Y4O4SeTe (C2/m)

This crystal was built from Bi4O4SeTe (C2/m; itself made from Bi2O2Se by substitution) by replacing Bi by Sb, then replacing Sb by Y.

Method
We optimised the atoms and lattice with plane-wave PBE+D3(BJ) in GPAW, keeping the symmetry. We then ran LAK (VASP) on the result.

Computing times, on virtual CPUs of a shared server
Method | k-points | One run
PBE+D3(BJ) (GPAW) | 8×8×4 | 7.4 min on 8 CPUs
LAK (VASP) | 8×8×4 | not given
One run is the wall time to compute the 10-atom cell from scratch, at fixed geometry with those k-points, plus any analysis of its bands, orbitals and charges, which differs between methods.

Spin-orbit coupling is left out of the properties listed below, though the crystal holds Te.

Structure
The crystal is monoclinic (C2/m). Its primitive cell in POSCAR format:
Y4O4SeTe
1.0
6.3593 -1.9248 0.0215
6.3593 1.9248 0.0215
-2.3124 0 7.338
O Se Te Y
4 1 1 4
Direct
0.749 0.749 0.1258
0.251 0.251 0.8742
0.7511 0.7511 0.6243
0.2489 0.2489 0.3757
0 0 0.5
0 0 0
0.3395 0.3395 0.1719
0.6578 0.6578 0.3329
0.3422 0.3422 0.6671
0.6605 0.6605 0.8281

Properties
Band gap (eV): PBE+D3(BJ) gives 1.45, LAK gives 1.87
Formation energy (eV/atom): PBE+D3(BJ) gives −3.109
Volume per atom (Å³): PBE+D3(BJ) gives 17.98
Harmonic-mean electron mass (m_e): LAK gives 2.396
Harmonic-mean hole mass (m_e): LAK gives 0.45

In PBE+D3(BJ) the gap is indirect; the valence edge is mainly Te p.